Relaxed structures: BaMgAg

In BaMgAg, a fraction x of the Ba atoms was replaced by Sr. Every composition used one cell of 12 atoms with 4 of these sites, and the atoms and the lattice relaxed.

BaMgAg (Fmmm), relaxed in r2SCAN (VASP):
{"group": "Fmmm", "cell": {"a": 6.687, "b": 6.689, "c": 17.026}, "sites": [["Ag", "8i", 0, 0, 0.4011], ["Ba", "8i", 0, 0, 0.1684], ["Mg", "8e", 0.25, 0.25, 0]]}

BaMgAg (Fmmm), relaxed in PBEsol (VASP):
{"group": "Fmmm", "cell": {"a": 6.637, "b": 6.639, "c": 16.405}, "sites": [["Ag", "8i", 0, 0, 0.399], ["Ba", "8i", 0, 0, 0.1717], ["Mg", "8e", 0.25, 0.25, 0]]}

Ba3SrMg4Ag4 (Amm2), relaxed in PBEsol (VASP):
{"group": "Amm2", "cell": {"a": 6.59, "b": 6.574, "c": 16.33}, "sites": [["Ag", "2a", 0, 0, 0.3963], ["Ag", "2a", 0, 0, 0.606], ["Ag", "2b", 0.5, 0, 0.0993], ["Ag", "2b", 0.5, 0, 0.897], ["Ba", "2a", 0, 0, 0.1743], ["Ba", "2b", 0.5, 0, 0.3268], ["Ba", "2b", 0.5, 0, 0.6725], ["Mg", "8f", 0.2471, 0.2497, 0.4989], ["Sr", "2a", 0, 0, 0.8323]]}

BaSrMg2Ag2 (Fmm2), relaxed in r2SCAN (VASP):
{"group": "Fmm2", "cell": {"a": 6.576, "b": 6.582, "c": 16.669}, "sites": [["Ag", "4a", 0, 0, 0.395], ["Ag", "4a", 0, 0, 0.6027], ["Ba", "4a", 0, 0, 0.1738], ["Mg", "8b", 0.25, 0.25, 0.4974], ["Sr", "4a", 0, 0, 0.8337]]}

BaSrMg2Ag2 (Fmm2), relaxed in PBEsol (VASP):
{"group": "Fmm2", "cell": {"a": 6.505, "b": 6.512, "c": 16.348}, "sites": [["Ag", "4a", 0, 0, 0.3936], ["Ag", "4a", 0, 0, 0.6044], ["Ba", "4a", 0, 0, 0.1749], ["Mg", "8b", 0.25, 0.25, 0.4979], ["Sr", "4a", 0, 0, 0.8313]]}

BaSr3Mg4Ag4 (Amm2), relaxed in PBEsol (VASP):
{"group": "Amm2", "cell": {"a": 6.477, "b": 6.472, "c": 16.122}, "sites": [["Ag", "2a", 0, 0, 0.3951], ["Ag", "2a", 0, 0, 0.607], ["Ag", "2b", 0.5, 0, 0.1075], ["Ag", "2b", 0.5, 0, 0.8887], ["Ba", "2a", 0, 0, 0.1765], ["Mg", "8f", 0.2524, 0.2495, 0.9989], ["Sr", "2a", 0, 0, 0.8294], ["Sr", "2b", 0.5, 0, 0.3282], ["Sr", "2b", 0.5, 0, 0.6718]]}

SrMgAg (Fmmm), relaxed in r2SCAN (VASP):
{"group": "Fmmm", "cell": {"a": 6.486, "b": 6.49, "c": 16.219}, "sites": [["Ag", "8i", 0, 0, 0.391], ["Mg", "8e", 0.25, 0.25, 0], ["Sr", "8i", 0, 0, 0.1718]]}

SrMgAg (Fmmm), relaxed in PBEsol (VASP):
{"group": "Fmmm", "cell": {"a": 6.423, "b": 6.426, "c": 16.0}, "sites": [["Ag", "8i", 0, 0, 0.39], ["Mg", "8e", 0.25, 0.25, 0], ["Sr", "8i", 0, 0, 0.1731]]}
